Relaxed structures from a DFT study of As on Zn's site in ZnSe (F-43m)

They can include metastable forms and reference structures, such as a clean host or a free molecule. Learned potentials proposed many of the starting structures, and made any amorphous part.

A periodic cell (AsSe64Zn63, atomic moments summing to 0.6 μB), relaxed in r2SCAN:
128
Lattice="-11.333 0 11.333 0 11.333 11.333 -11.333 11.333 0" pbc="T T T"
As -10.939 10.907 0.394
Zn -2.912 0.044 2.881
Zn -0.047 2.883 2.871
Zn -8.455 11.328 2.878
Se -4.252 4.252 4.248
Se -7.086 7.085 4.248
Se -9.926 9.914 4.246
Se -12.756 12.746 4.256
Zn -2.839 2.841 5.669
Zn -5.668 5.671 5.665
Zn -8.506 8.501 5.666
Zn -11.338 11.326 5.671
Zn -5.639 11.317 5.694
Zn -8.496 14.151 5.672
Zn -11.333 16.99 5.662
Se -7.085 4.252 7.082
Se -9.919 7.081 7.083
Se -4.249 7.081 7.084
Se -12.754 9.908 7.083
Se -7.087 9.908 7.088
Se -9.923 12.742 7.084
Se -15.585 12.751 7.08
Se -12.753 15.583 7.083
Zn -8.451 0.045 8.421
Zn -0.029 8.456 8.435
Zn -5.662 2.841 8.493
Zn -8.506 5.667 8.498
Zn -2.833 5.67 8.5
Zn -11.338 8.493 8.502
Zn -5.669 8.497 8.504
Zn -14.17 11.331 8.496
Zn -8.502 11.332 8.503
Zn -11.338 14.165 8.499
Zn -5.657 14.152 8.503
Zn -8.494 16.981 8.5
Se -9.927 4.244 9.9
Se -12.749 7.07 9.917
Se -7.085 7.073 9.918
Se -15.583 9.908 9.912
Se -9.917 9.908 9.917
Se -4.255 9.919 9.906
Se -18.409 12.746 9.91
Se -12.751 12.743 9.915
Se -7.084 12.741 9.921
Se -15.583 15.582 9.914
Se -9.921 15.578 9.916
Se -12.75 18.417 9.918
Zn -8.46 2.885 11.283
Zn -11.332 5.654 11.334
Zn -14.164 8.493 11.329
Zn -8.501 8.492 11.333
Zn -2.902 8.456 11.304
Zn -16.995 11.327 11.329
Zn -11.333 11.328 11.333
Zn -5.665 11.326 11.338
Zn -14.168 14.165 11.328
Zn -8.501 14.163 11.332
Zn -17.004 16.99 11.333
Zn -11.333 16.997 11.334
Zn -5.639 16.966 11.334
Se -12.765 4.244 12.74
Se -15.583 7.081 12.748
Se -9.919 7.07 12.748
Se -18.42 9.915 12.741
Se -12.749 9.908 12.749
Se -15.582 12.742 12.744
Se -9.917 12.744 12.75
Se -4.258 12.763 12.739
Se -12.75 15.577 12.746
Se -9.924 18.425 12.743
Se -7.086 9.908 12.75
Se -18.402 15.579 12.753
Se -7.088 15.582 12.751
Se -15.601 18.386 12.761
Se -21.123 12.895 12.872
Se -12.941 21.11 12.908
Zn -14.168 5.667 14.161
Zn -8.506 5.655 14.161
Zn -17 8.501 14.161
Zn -11.333 8.492 14.165
Zn -5.679 8.486 14.167
Zn -14.163 11.332 14.165
Zn -8.498 11.331 14.168
Zn -16.995 14.151 14.17
Zn -11.334 14.162 14.167
Zn -5.673 14.17 14.163
Zn -14.167 16.981 14.172
Zn -8.505 17.007 14.162
Zn -11.349 19.785 14.214
Se -12.748 7.073 15.581
Se -15.578 9.908 15.58
Se -9.916 9.908 15.582
Se -18.382 12.738 15.618
Se -12.746 12.741 15.583
Se -7.082 12.749 15.585
Se -21.246 15.578 15.597
Se -15.58 15.561 15.587
Se -9.916 15.582 15.58
Se -18.419 18.39 15.581
Se -12.756 18.37 15.618
Se -15.597 21.228 15.595
Zn -14.162 8.497 16.998
Zn -11.328 11.325 17.002
Zn -14.164 14.152 17.01
Zn -8.503 14.17 16.995
Zn -16.998 16.979 17.001
Zn -11.334 16.966 17.028
Zn -19.833 19.819 16.989
Zn -14.168 19.813 17.007
Zn -17.001 22.658 16.999
Se -12.76 9.919 18.413
Se -15.567 12.73 18.433
Se -9.927 12.762 18.409
Se -18.413 15.562 18.42
Se -12.743 15.552 18.432
Se -21.239 18.387 18.4
Se -15.578 18.388 18.422
Se -18.405 21.228 18.403
Zn -14.162 16.972 19.838
Zn -16.993 19.813 19.832
Zn -14.119 11.372 19.88
Zn -11.38 14.114 19.878
Se -21.089 21.111 21.062
Se -18.381 18.37 21.244
Se -12.694 12.69 21.305
Se -15.568 15.552 21.257
Zn -14.121 14.114 22.619
Zn -19.783 19.784 22.653

A periodic cell (AsSe64Zn63, charge +2, atomic moments summing to 0.7 μB), relaxed in r2SCAN:
128
Lattice="-11.333 0 11.333 0 11.333 11.333 -11.333 11.333 0" pbc="T T T"
Zn -5.665 5.667 0.014
Zn -2.898 2.9 0.083
Zn -8.439 8.441 0.061
Zn -8.485 5.657 2.846
Zn -5.653 8.488 2.847
Zn -2.901 0.075 2.902
Zn -5.685 2.854 2.851
Zn -0.082 2.901 2.9
Zn -2.853 5.69 2.852
Zn -11.267 8.442 2.891
Zn -8.445 11.262 2.888
Se -4.253 4.253 4.253
Se -7.083 7.083 4.251
Se -9.919 9.918 4.269
Se -12.751 12.749 4.274
Zn -8.481 2.854 5.647
Zn -5.665 0.015 5.665
Zn -2.852 2.855 5.686
Zn -11.317 5.667 5.666
Zn -5.667 5.672 5.666
Zn -0.015 5.667 5.666
Zn -14.163 8.503 5.681
Zn -8.485 8.488 5.681
Zn -2.849 8.487 5.651
Zn -11.334 11.335 5.704
Zn -5.666 11.318 5.666
Zn -8.504 14.162 5.682
Se -7.081 4.253 7.081
Se -9.918 7.086 7.084
Se -4.251 7.083 7.083
Se -12.752 9.914 7.088
Se -7.086 9.918 7.086
Se -15.581 12.749 7.085
Se -9.915 12.751 7.089
Se -12.749 15.582 7.087
Zn -8.427 0.068 8.427
Zn -11.248 2.898 8.433
Zn -0.063 8.439 8.437
Zn -2.889 11.257 8.442
Zn -5.649 2.854 8.482
Zn -14.16 5.681 8.503
Zn -8.481 5.69 8.481
Zn -2.848 5.657 8.486
Zn -16.981 8.502 8.501
Zn -11.329 8.508 8.503
Zn -5.682 8.488 8.485
Zn -14.163 11.341 8.503
Zn -8.505 11.331 8.505
Zn -11.339 14.165 8.505
Zn -5.681 14.162 8.504
Zn -8.502 16.982 8.502
Se -9.916 4.274 9.916
Se -12.752 7.088 9.914
Se -7.083 7.086 9.919
Se -15.577 9.914 9.913
Se -9.916 9.916 9.917
Se -4.269 9.917 9.92
Se -18.394 12.747 9.914
Se -12.749 12.748 9.916
Se -7.088 12.751 9.915
Se -15.579 15.582 9.917
Se -9.914 15.576 9.915
Se -12.747 18.399 9.918
Zn -8.434 2.899 11.251
Zn -11.333 5.709 11.333
Zn -5.666 5.667 11.319
Zn -2.893 8.44 11.267
Zn -14.163 8.507 11.337
Zn -8.503 8.508 11.328
Zn -16.962 11.334 11.332
Zn -11.333 11.335 11.333
Zn -5.704 11.335 11.333
Zn -14.161 14.164 11.326
Zn -8.505 14.165 11.338
Zn -11.333 16.967 11.332
As -11.33 22.66 11.332
Se -15.582 7.086 12.748
Se -18.398 9.917 12.745
Se -12.749 9.915 12.749
Se -9.915 12.748 12.749
Se -7.086 15.582 12.749
Se -9.918 18.399 12.746
Se -12.75 4.275 12.75
Se -9.913 7.088 12.752
Se -7.087 9.914 12.753
Se -4.272 12.749 12.751
Se -21.226 12.785 12.774
Se -15.576 12.751 12.75
Se -18.416 15.579 12.757
Se -12.75 15.576 12.75
Se -15.581 18.413 12.758
Se -12.796 21.216 12.795
Zn -8.503 5.682 14.161
Zn -11.337 8.507 14.162
Zn -5.681 8.503 14.163
Zn -14.162 11.33 14.16
Zn -8.503 11.341 14.162
Zn -16.983 14.163 14.161
Zn -11.327 14.165 14.16
Zn -14.162 16.983 14.162
Se -12.748 7.086 15.582
Se -15.58 9.917 15.58
Se -9.913 9.913 15.577
Se -7.083 12.749 15.581
Se -18.418 12.754 15.579
Se -12.75 12.75 15.576
Se -21.241 15.58 15.582
Se -15.582 15.579 15.583
Se -9.916 15.582 15.579
Se -18.414 18.411 15.582
Se -12.757 18.414 15.582
Se -15.583 21.237 15.585
Zn -8.502 8.502 16.981
Zn -11.332 11.334 16.961
Zn -14.161 14.162 16.983
Zn -16.998 16.998 16.998
Se -12.745 9.915 18.396
Se -9.913 12.746 18.392
Se -15.578 12.754 18.419
Se -18.414 15.579 18.415
Se -12.755 15.578 18.416
Se -21.238 18.412 18.414
Se -15.581 18.411 18.415
Se -18.41 21.235 18.41
Se -12.77 12.78 21.229
Se -15.581 15.579 21.241
Se -18.414 18.412 21.239
Se -21.199 21.21 21.197

A periodic cell (AsSe27Zn26, charge -1), relaxed in r2SCAN:
54
Lattice="-8.4998 0 8.4998 0 8.4998 8.4998 -8.4998 8.4998 0" pbc="T T T"
Zn -2.785 2.782 0.06
Zn -5.708 2.9 2.816
Zn -8.552 5.656 2.913
Zn -2.908 0.098 2.963
Se -7.104 7.094 4.245
Se -4.268 4.26 4.256
Se -9.901 9.96 4.274
Zn -5.561 0.093 5.621
Zn -2.874 8.479 5.646
Zn -8.465 2.779 5.735
Zn -2.842 2.842 5.679
Zn -11.319 5.63 5.703
Zn -5.715 5.673 5.664
Zn -0.075 5.72 5.707
Zn -8.523 8.504 5.671
Se -7.078 4.234 7.107
Se -9.917 7.073 7.107
Se -4.307 7.081 7.074
Se -7.093 9.915 7.096
Se -12.743 9.957 7.117
Se -9.93 12.715 7.09
As -0.45 7.698 8.083
Zn -2.816 5.722 8.438
Zn -14.112 5.655 8.478
Zn -8.5 5.656 8.515
Zn -11.349 8.506 8.502
Zn -5.692 8.499 8.513
Zn -8.517 11.329 8.505
Zn -14.215 11.317 8.629
Se -15.669 9.891 9.844
Se -9.909 4.238 9.943
Se -12.769 7.091 9.921
Se -7.076 7.064 9.943
Se -9.922 9.911 9.932
Se -4.29 9.924 9.948
Se -12.754 12.743 9.914
Se -7.126 12.806 9.899
Se -10.234 15.426 10.222
Zn -11.353 5.671 11.313
Zn -8.502 8.498 11.332
Zn -14.258 8.589 11.258
Zn -16.885 11.317 11.3
Zn -11.372 11.341 11.343
Zn -14.151 14.133 11.367
Se -9.941 7.082 12.717
Se -12.788 9.894 12.731
Se -7.072 9.922 12.736
Se -15.602 12.742 12.766
Se -9.909 12.658 12.823
Se -12.727 15.553 12.795
Zn -14.17 11.342 14.151
Se -15.3 15.428 15.299
Se -9.942 9.828 15.582
Se -12.694 12.661 15.616

A periodic cell (AsSe27Zn26, charge -1), relaxed in r2SCAN:
54
Lattice="-8.4998 0 8.4998 0 8.4998 8.4998 -8.4998 8.4998 0" pbc="T T T"
Zn -2.802 2.84 0.053
Zn -5.69 2.905 2.811
Zn -2.883 0.091 2.929
Zn -8.53 5.683 2.878
Se -4.256 4.276 4.246
Se -7.091 7.109 4.234
Se -9.899 9.963 4.263
Zn -5.569 0.091 5.618
Zn -8.448 2.836 5.7
Zn -2.83 2.858 5.67
Zn -11.313 5.655 5.684
Zn -5.705 5.691 5.656
Zn -0.041 5.69 5.659
Zn -2.804 8.437 5.698
Zn -8.507 8.518 5.661
Se -7.062 4.254 7.102
Se -9.908 7.089 7.093
Se -4.299 7.079 7.086
Se -7.081 9.927 7.087
Se -12.735 9.962 7.101
Se -9.916 12.739 7.085
As -0.494 7.789 8.011
Zn -14.119 5.682 8.472
Zn -8.496 5.671 8.504
Zn -2.85 5.681 8.461
Zn -11.337 8.518 8.494
Zn -5.684 8.513 8.507
Zn -8.504 11.345 8.497
Zn -14.214 11.311 8.612
Se -15.655 9.887 9.843
Se -9.897 4.255 9.939
Se -12.762 7.108 9.911
Se -7.068 7.075 9.933
Se -9.912 9.927 9.921
Se -4.273 9.938 9.934
Se -12.759 12.724 9.925
Se -7.109 12.811 9.892
Se -10.198 15.443 10.158
Zn -11.343 5.691 11.299
Zn -8.491 8.514 11.317
Zn -14.226 8.619 11.271
Zn -16.885 11.312 11.285
Zn -11.36 11.334 11.359
Zn -14.148 14.145 11.356
Se -9.913 7.08 12.701
Se -7.065 9.938 12.729
Se -15.578 12.727 12.746
Se -12.746 9.879 12.757
Se -9.9 12.702 12.792
Se -12.725 15.573 12.774
Zn -14.143 11.337 14.141
Se -15.336 15.445 15.308
Se -9.962 9.949 15.542
Se -12.706 12.705 15.598

A periodic cell (AsSe27Zn26, atomic moments summing to 0.5 μB), relaxed in r2SCAN:
54
Lattice="-8.4998 0 8.4998 0 8.4998 8.4998 -8.4998 8.4998 0" pbc="T T T"
Zn -2.842 2.845 0.05
As -0.313 0.24 0.444
Zn -5.635 2.801 2.843
Zn -2.805 5.651 2.857
Zn -5.608 8.455 2.877
Zn -8.477 11.355 2.893
Se -9.883 9.863 4.245
Se -4.218 4.213 4.261
Se -7.069 7.045 4.258
Zn -8.396 2.82 5.656
Zn -11.318 5.631 5.714
Zn -5.634 5.646 5.665
Zn -2.813 8.424 5.688
Zn -8.478 8.473 5.688
Zn -11.29 11.291 5.659
Zn -5.649 11.31 5.711
Se -7.04 4.238 7.104
Se -9.887 7.049 7.109
Se -4.228 7.03 7.119
Se -12.698 9.864 7.073
Se -7.062 9.871 7.115
Se -9.88 12.696 7.085
Zn -14.056 11.34 8.445
Zn -8.472 5.648 8.53
Zn -11.305 8.474 8.528
Zn -5.645 8.467 8.533
Zn -8.481 11.303 8.529
Zn -11.364 14.029 8.484
Se -9.886 4.226 9.946
Se -12.726 7.047 9.936
Se -4.215 9.866 9.945
Se -7.055 12.712 9.937
Se -7.052 7.043 9.953
Se -9.889 9.877 9.951
Se -15.395 10.071 10.033
Se -12.741 12.681 9.971
Se -10.118 15.306 10.117
Zn -8.473 8.472 11.368
Zn -11.304 11.284 11.379
Zn -14.148 14.128 11.375
Zn -8.466 14.061 11.401
Zn -11.367 16.944 11.408
Se -9.875 7.038 12.786
Se -12.723 9.871 12.813
Se -7.027 9.864 12.77
Se -15.559 12.734 12.813
Se -9.896 12.682 12.821
Se -12.757 15.525 12.819
Zn -16.926 14.18 14.239
Zn -14.171 16.917 14.229
Se -9.959 10.002 15.531
Se -12.75 12.732 15.627
Se -15.597 15.61 15.654
Zn -14.185 14.182 16.993

A periodic cell (AsSe27Zn26, charge +3), relaxed in HSE06:
54
Lattice="-8.4998 0 8.4998 0 8.4998 8.4998 -8.4998 8.4998 0" pbc="T T T"
Zn -2.916 2.92 0.107
Zn -5.602 5.602 0.121
Zn -5.65 2.836 2.841
Zn -2.845 5.649 2.844
Zn -2.914 0.125 2.915
Zn -0.117 2.921 2.922
Zn -8.377 5.607 2.894
Zn -5.596 8.386 2.907
Se -4.247 4.236 4.252
Se -7.081 7.082 4.286
Se -9.903 9.904 4.285
Zn -5.589 0.124 5.589
Zn -8.382 2.927 5.574
Zn -0.122 5.6 5.601
Zn -2.908 8.389 5.588
Zn -2.846 2.835 5.662
Zn -5.65 5.65 5.658
Zn -11.316 5.699 5.683
Zn -8.497 8.498 5.707
Zn -5.694 11.32 5.693
Se -7.091 4.273 7.094
Se -9.913 7.082 7.088
Se -4.276 7.087 7.086
Se -12.721 9.902 7.103
Se -7.084 9.908 7.087
Se -9.91 12.707 7.091
Zn -5.584 2.918 8.391
Zn -2.9 5.598 8.38
As -8.498 0.006 8.501
Zn -8.5 5.71 8.5
Zn -11.293 8.498 8.504
Zn -5.705 8.499 8.497
Zn -8.499 11.294 8.501
Se -9.907 4.271 9.907
Se -12.718 7.085 9.918
Se -7.084 7.082 9.913
Se -15.618 9.87 9.883
Se -9.912 9.909 9.915
Se -4.274 9.904 9.899
Se -7.086 12.706 9.914
Se -12.739 12.759 9.937
Se -9.868 15.627 9.869
Zn -5.685 5.697 11.316
Zn -8.502 8.499 11.292
Zn -11.307 11.321 11.304
Se -9.915 7.085 12.718
Se -12.751 9.94 12.747
Se -7.096 9.906 12.718
Se -9.934 12.764 12.733
Se -15.564 12.759 12.763
Se -12.75 15.568 12.752
Se -9.878 9.87 15.618
Se -12.763 12.762 15.563
Se -15.629 15.626 15.633

A periodic cell (AsSe27Zn26, charge +2, net moment 1 μB), relaxed in HSE06:
54
Lattice="-8.4998 0 8.4998 0 8.4998 8.4998 -8.4998 8.4998 0" pbc="T T T"
Zn -2.888 2.893 0.087
Zn -5.609 5.616 0.056
Zn -5.66 2.851 2.833
Zn -2.843 5.668 2.841
Zn -2.899 0.081 2.901
Zn -0.086 2.896 2.892
Zn -8.432 5.618 2.881
Zn -5.62 8.427 2.874
Se -4.245 4.246 4.249
Se -7.086 7.084 4.263
Se -9.91 9.91 4.273
Zn -5.59 0.076 5.591
Zn -8.404 2.892 5.605
Zn -0.059 5.613 5.607
Zn -2.873 8.422 5.619
Zn -2.834 2.849 5.663
Zn -11.311 5.68 5.677
Zn -5.653 5.667 5.654
Zn -8.496 8.503 5.69
Zn -5.676 11.315 5.678
Se -7.082 4.271 7.085
Se -9.911 7.081 7.082
Se -4.261 7.084 7.088
Se -12.723 9.908 7.083
Se -7.081 9.911 7.084
Se -9.904 12.735 7.088
Zn -5.603 2.894 8.41
Zn -2.883 5.615 8.432
Zn -8.497 5.7 8.497
Zn -11.304 8.502 8.496
Zn -5.689 8.503 8.497
Zn -8.495 11.314 8.497
As -8.488 16.969 8.5
Se -9.909 4.272 9.912
Se -12.731 7.083 9.906
Se -7.079 7.081 9.912
Se -15.58 9.936 9.914
Se -9.908 9.909 9.91
Se -4.268 9.909 9.913
Se -12.745 12.738 9.931
Se -7.084 12.736 9.906
Se -9.968 15.557 9.966
Zn -5.677 5.681 11.312
Zn -8.495 8.502 11.303
Zn -11.313 11.316 11.314
Se -9.904 7.082 12.731
Se -12.742 9.918 12.748
Se -7.079 9.907 12.723
Se -15.559 12.738 12.744
Se -9.925 12.737 12.749
Se -12.742 15.551 12.746
Se -15.521 15.551 15.519
Se -9.901 9.921 15.592
Se -12.74 12.737 15.563

A periodic cell (AsSe27Zn26, charge +1), relaxed in HSE06:
54
Lattice="-8.4998 0 8.4998 0 8.4998 8.4998 -8.4998 8.4998 0" pbc="T T T"
Zn -2.856 2.859 0.069
Zn -5.68 2.879 2.821
Zn -5.655 8.474 2.844
Zn -2.913 0.061 2.911
Zn -0.063 2.871 2.865
Zn -8.507 5.642 2.874
Se -4.25 4.262 4.249
Se -7.096 7.089 4.245
Se -9.924 9.924 4.27
Zn -5.587 0.063 5.585
Zn -8.433 2.857 5.644
Zn -2.823 2.875 5.674
Zn -11.319 5.662 5.681
Zn -5.663 5.687 5.653
Zn -8.502 8.509 5.677
Zn -2.84 8.458 5.66
Zn -5.668 11.318 5.671
Se -7.081 4.27 7.081
Se -9.917 7.085 7.083
Se -4.255 7.084 7.093
Se -12.728 9.925 7.074
Se -7.088 9.917 7.088
Se -9.903 12.779 7.096
Zn -5.632 2.873 8.435
Zn -14.125 5.644 8.494
Zn -2.883 5.636 8.494
Zn -8.5 5.692 8.498
Zn -11.322 8.51 8.496
Zn -5.68 8.509 8.501
Zn -8.5 11.341 8.499
As -8.481 16.903 8.523
Se -9.917 4.271 9.919
Se -12.753 7.09 9.903
Se -7.083 7.084 9.917
Se -9.912 9.917 9.911
Se -4.274 9.924 9.927
Se -15.583 9.967 9.912
Se -12.764 12.718 9.931
Se -7.098 12.784 9.901
Se -10.076 15.527 10.057
Zn -11.346 5.689 11.337
Zn -5.682 5.667 11.319
Zn -8.499 8.51 11.319
Zn -11.329 11.317 11.333
Se -9.905 7.086 12.746
Se -7.073 9.924 12.726
Se -15.571 12.718 12.735
Se -12.743 9.893 12.759
Se -9.92 12.711 12.774
Se -12.748 15.539 12.751
Zn -8.504 5.639 14.119
Se -15.442 15.533 15.428
Se -9.885 9.919 15.616
Se -12.726 12.712 15.58

A periodic cell (AsSe27Zn26, net moment 1 μB), relaxed in HSE06:
54
Lattice="-8.4998 0 8.4998 0 8.4998 8.4998 -8.4998 8.4998 0" pbc="T T T"
As -8.086 7.987 0.41
Zn -5.702 2.905 2.797
Zn -0.072 2.879 2.825
Zn -2.95 0.096 2.875
Se -4.268 4.289 4.231
Se -7.109 7.108 4.235
Se -9.947 9.945 4.252
Zn -5.622 0.1 5.551
Zn -2.838 2.903 5.658
Zn -5.687 5.706 5.652
Zn -8.521 8.527 5.66
Se -7.11 4.272 7.053
Se -9.936 7.097 7.064
Se -4.268 7.111 7.07
Se -12.744 9.947 7.052
Se -7.104 9.936 7.072
Se -9.92 12.807 7.081
Zn -5.671 2.882 8.425
Zn -8.515 5.688 8.484
Zn -2.909 5.67 8.484
Zn -11.338 8.528 8.479
Zn -5.683 8.526 8.491
Zn -8.514 11.365 8.485
Se -9.945 4.271 9.89
Se -12.761 7.106 9.892
Se -7.101 7.098 9.899
Se -9.926 9.937 9.897
Se -4.29 9.97 9.893
Se -12.783 12.726 9.91
Se -7.117 12.815 9.883
Se -15.522 9.998 9.97
Se -10.138 15.497 10.102
Zn -11.344 5.705 11.315
Zn -5.698 5.674 11.303
Zn -8.508 8.526 11.318
Zn -11.347 11.338 11.336
Zn -14.133 8.514 11.364
Zn -8.544 14.15 11.384
Se -9.928 7.111 12.735
Se -7.106 9.97 12.711
Se -15.591 12.726 12.718
Se -12.774 15.567 12.727
Se -12.719 9.906 12.782
Se -9.929 12.704 12.787
Zn -8.514 5.672 14.095
Zn -11.267 8.56 14.233
Zn -14.164 11.338 14.153
Zn -8.557 11.282 14.225
Zn -11.346 14.167 14.152
Se -15.391 15.499 15.367
Se -12.712 12.704 15.569
Se -9.813 9.827 15.689
Zn -11.276 11.283 16.942
Zn -14.112 14.147 16.96

A periodic cell (AsSe27Zn26, charge -1), relaxed in HSE06:
54
Lattice="-8.4998 0 8.4998 0 8.4998 8.4998 -8.4998 8.4998 0" pbc="T T T"
Zn -2.806 2.823 0.08
Zn -5.709 2.904 2.844
Zn -8.533 5.675 2.974
Zn -11.4 8.63 3.044
Se -4.251 4.278 4.253
Se -7.062 7.128 4.261
Se -9.865 9.997 4.3
Zn -2.854 2.857 5.685
Zn -11.301 5.655 5.712
Zn -5.7 5.668 5.671
Zn -8.486 8.527 5.69
Zn -14.111 8.576 5.693
Zn -8.447 2.791 5.781
Se -4.308 7.132 7.044
Se -9.837 12.711 7.014
Se -7.043 4.243 7.137
Se -9.891 7.097 7.113
Se -7.056 9.933 7.119
Se -12.745 9.973 7.13
Zn -2.32 6.176 8.025
As -8.974 16.316 8.298
Zn -14.145 5.685 8.481
Zn -8.466 5.682 8.519
Zn -11.325 8.537 8.502
Zn -8.488 11.351 8.53
Zn -5.659 8.518 8.553
Zn -14.114 11.402 8.7
Se -15.614 9.932 9.816
Se -12.607 12.868 9.814
Se -9.89 4.263 9.946
Se -12.763 7.114 9.911
Se -9.906 9.937 9.942
Se -7.121 12.827 9.935
Se -7.05 7.079 9.962
Se -4.267 9.943 9.989
Se -10.311 15.372 10.373
Zn -11.339 5.704 11.314
Zn -8.493 8.512 11.343
Zn -14.237 8.614 11.256
Zn -16.89 11.31 11.275
Zn -11.376 11.433 11.297
Zn -14.027 14.135 11.286
Se -12.758 9.947 12.698
Se -15.49 12.718 12.679
Se -9.914 7.084 12.75
Se -7.074 9.931 12.768
Se -9.897 12.657 12.867
Se -12.759 15.57 12.853
Zn -16.941 14.09 14.038
Zn -11.398 8.534 14.106
Zn -14.139 11.337 14.168
Se -15.47 15.478 15.383
Se -9.96 9.839 15.616
Se -12.71 12.706 15.627

A periodic cell (AsSe27Zn26, charge -2, net moment 1 μB), relaxed in HSE06:
54
Lattice="-8.4998 0 8.4998 0 8.4998 8.4998 -8.4998 8.4998 0" pbc="T T T"
Zn -8.4 5.94 2.626
Zn -5.69 2.885 2.851
Zn -3.015 0.263 3.046
Se -7.031 7.146 4.245
Se -4.237 4.29 4.251
Se -9.883 10.019 4.292
Zn -5.718 0.09 5.738
Zn -2.849 2.88 5.705
Zn -5.67 5.69 5.684
Zn -8.495 8.523 5.651
Se -4.225 7.161 7.03
Se -9.864 12.738 7.041
Se -7.066 4.252 7.084
Se -9.909 7.097 7.064
Se -7.045 9.924 7.07
Se -12.76 9.97 7.118
Zn -2.449 6.091 8.286
Zn -11.213 2.811 8.423
Zn -8.466 5.694 8.481
Zn -11.328 8.531 8.486
Zn -5.625 8.523 8.517
Zn -8.473 11.342 8.487
Zn -14.225 11.332 8.642
As -8.817 15.699 8.901
Se -15.692 9.834 9.804
Se -12.714 12.778 9.802
Se -9.896 4.283 9.914
Se -12.75 7.103 9.902
Se -7.047 7.099 9.923
Se -9.899 9.935 9.913
Se -4.264 10.019 9.905
Se -7.042 12.75 9.884
Se -10.691 15.244 10.68
Zn -16.91 11.317 11.239
Zn -11.308 5.726 11.324
Zn -8.473 8.53 11.337
Zn -14.199 8.636 11.259
Zn -11.33 11.467 11.305
Zn -14.059 14.148 11.282
Se -12.697 9.948 12.699
Se -15.526 12.726 12.684
Se -9.807 12.751 12.733
Se -9.883 7.103 12.764
Se -7.095 9.968 12.768
Se -12.867 15.616 12.877
Zn -14.114 11.343 14.128
Zn -16.914 14.141 14.112
Zn -11.28 14.16 14.075
Zn -11.248 8.653 14.19
Zn -8.6 11.321 14.245
Se -12.666 12.721 15.547
Se -15.497 15.523 15.513
Se -9.782 9.82 15.704
Zn -14.097 14.144 16.932

A periodic cell (AsSe27Zn26, charge -3), relaxed in HSE06:
54
Lattice="-8.4998 0 8.4998 0 8.4998 8.4998 -8.4998 8.4998 0" pbc="T T T"
Zn -5.655 2.855 2.85
Zn -3.131 0.391 3.135
Se -4.224 4.289 4.238
Se -7.036 7.093 4.163
Se -9.84 10.048 4.253
Zn -8.465 8.497 5.566
Zn -2.836 2.852 5.664
Zn -5.65 5.751 5.664
Zn -5.926 0.051 5.938
Se -9.884 7.107 7.024
Se -6.993 9.872 7.009
Se -9.827 12.651 6.987
Se -7.036 4.27 7.053
Se -4.146 7.087 7.056
Se -12.762 9.957 7.095
Zn -11.201 2.853 8.376
Zn -8.434 5.71 8.449
Zn -8.421 11.292 8.433
Zn -10.96 14.328 8.443
Zn -11.325 8.518 8.459
Zn -5.553 8.495 8.477
Zn -14.165 11.36 8.608
As -9.223 15.767 9.226
Se -15.633 9.885 9.78
Se -6.971 12.652 9.837
Se -12.649 12.784 9.81
Se -9.867 4.305 9.885
Se -12.742 7.088 9.874
Se -7.006 7.106 9.904
Se -9.868 9.904 9.884
Se -4.244 10.053 9.851
Zn -8.418 14.344 10.964
Se -10.957 15.328 10.97
Zn -14.195 8.626 11.24
Zn -16.861 11.355 11.219
Zn -11.295 5.724 11.306
Zn -8.446 8.517 11.338
Zn -11.279 11.419 11.301
Zn -13.959 14.243 11.3
Se -12.666 9.917 12.694
Se -15.478 12.77 12.67
Se -9.782 12.783 12.665
Se -9.858 7.085 12.758
Se -7.082 9.958 12.777
Se -13.026 15.691 13.049
Zn -11.277 14.235 13.975
Zn -14.084 11.349 14.102
Zn -11.216 8.618 14.222
Zn -8.594 11.357 14.184
Zn -16.874 14.147 14.156
Se -12.651 12.77 15.497
Se -9.755 9.879 15.661
Se -15.731 15.561 15.743
Zn -14.142 14.151 16.886

A periodic cell (AsSe27Zn26, charge +3), relaxed in DD-RSH-CAM:
54
Lattice="-8.4998 0 8.4998 0 8.4998 8.4998 -8.4998 8.4998 0" pbc="T T T"
Zn -2.916 2.919 0.107
Zn -5.598 5.598 0.118
Zn -5.655 2.836 2.84
Zn -2.843 5.649 2.844
Zn -2.909 0.122 2.911
Zn -0.116 2.92 2.921
Zn -8.38 5.601 2.9
Zn -5.59 8.389 2.911
Se -4.247 4.235 4.252
Se -7.082 7.086 4.283
Se -9.9 9.902 4.284
Zn -5.592 0.121 5.592
Zn -8.383 2.926 5.574
Zn -0.12 5.598 5.599
Zn -2.911 8.39 5.586
Zn -2.841 2.835 5.663
Zn -5.653 5.65 5.659
Zn -11.317 5.699 5.682
Zn -8.496 8.496 5.709
Zn -5.693 11.321 5.691
Se -7.092 4.272 7.095
Se -9.914 7.081 7.087
Se -4.276 7.088 7.086
Se -12.721 9.902 7.102
Se -7.082 9.91 7.086
Se -9.906 12.712 7.095
Zn -5.585 2.917 8.392
Zn -2.902 5.597 8.383
As -8.502 0.018 8.497
Zn -8.499 5.71 8.5
Zn -11.293 8.496 8.504
Zn -5.706 8.497 8.497
Zn -8.498 11.291 8.501
Se -9.905 4.272 9.905
Se -12.72 7.086 9.917
Se -7.084 7.081 9.915
Se -15.627 9.86 9.878
Se -9.915 9.91 9.916
Se -4.276 9.903 9.899
Se -7.088 12.712 9.91
Se -12.742 12.758 9.938
Se -9.851 15.632 9.859
Zn -5.684 5.696 11.317
Zn -8.502 8.498 11.291
Zn -11.309 11.321 11.306
Se -9.913 7.088 12.72
Se -12.75 9.946 12.749
Se -7.097 9.904 12.719
Se -9.938 12.762 12.739
Se -15.563 12.758 12.759
Se -12.75 15.572 12.751
Se -9.872 9.868 15.62
Se -12.757 12.759 15.56
Se -15.643 15.631 15.646
